Relaxed structures: TaNbFe

Superlattices of TaNbFe and TaNbPt were built with (100) interfaces. Each has n planes of Fe and then n of Pt, and n was varied. Indices refer to the conventional cell of the ordered crystal (Fmmm). On the tetragonal axes of the simpler crystal in which Nb and Ta aren't told apart, (100) is of the type {001}. Each stands free: its atoms and lattice relaxed, so the two kinds of layer share one in-plane lattice. The two pure crystals are given unstrained, in the same structure.

Ta2Nb2FePt (Cmme), 1 + 1 superlattice, relaxed in PBEsol:
{"group": "Cmme", "cell": {"a": 8.655, "b": 8.84, "c": 5.101}, "sites": [["Fe", "4b", 0.25, 0, 0.5], ["Nb", "8n", 0.1575, 0.25, 0.2647], ["Pt", "4a", 0.25, 0, 0], ["Ta", "8m", 0, 0.0921, 0.734]]}

Ta2Nb2FePt (Cmme), 1 + 1 superlattice, relaxed in HSE06:
{"group": "Cmme", "cell": {"a": 8.449, "b": 9.003, "c": 5.198}, "sites": [["Fe", "4b", 0.25, 0, 0.5], ["Nb", "8n", 0.1595, 0.25, 0.2642], ["Pt", "4a", 0.25, 0, 0], ["Ta", "8m", 0, 0.0927, 0.7292]]}

Ta2Nb2FePt (Cmmm), 2 + 2 superlattice, relaxed in PBEsol:
{"group": "Cmmm", "cell": {"a": 8.685, "b": 8.851, "c": 10.16}, "sites": [["Fe", "8m", 0.25, 0.25, 0.1196], ["Nb", "4g", 0.1626, 0, 0], ["Nb", "4h", 0.152, 0, 0.5], ["Nb", "8o", 0.1565, 0.5, 0.2385], ["Pt", "8m", 0.25, 0.25, 0.3696], ["Ta", "4i", 0, 0.3378, 0], ["Ta", "4j", 0, 0.3464, 0.5], ["Ta", "8n", 0, 0.1576, 0.2384]]}

Ta2Nb2FePt (Cmmm), 2 + 2 superlattice, relaxed in HSE06:
{"group": "Cmmm", "cell": {"a": 8.496, "b": 8.963, "c": 10.38}, "sites": [["Fe", "8m", 0.25, 0.25, 0.3762], ["Nb", "4g", 0.1519, 0, 0], ["Nb", "4h", 0.1648, 0, 0.5], ["Nb", "8o", 0.1594, 0.5, 0.2611], ["Pt", "8m", 0.25, 0.25, 0.1284], ["Ta", "4i", 0, 0.3479, 0], ["Ta", "4j", 0, 0.3384, 0.5], ["Ta", "8n", 0, 0.158, 0.2635]]}
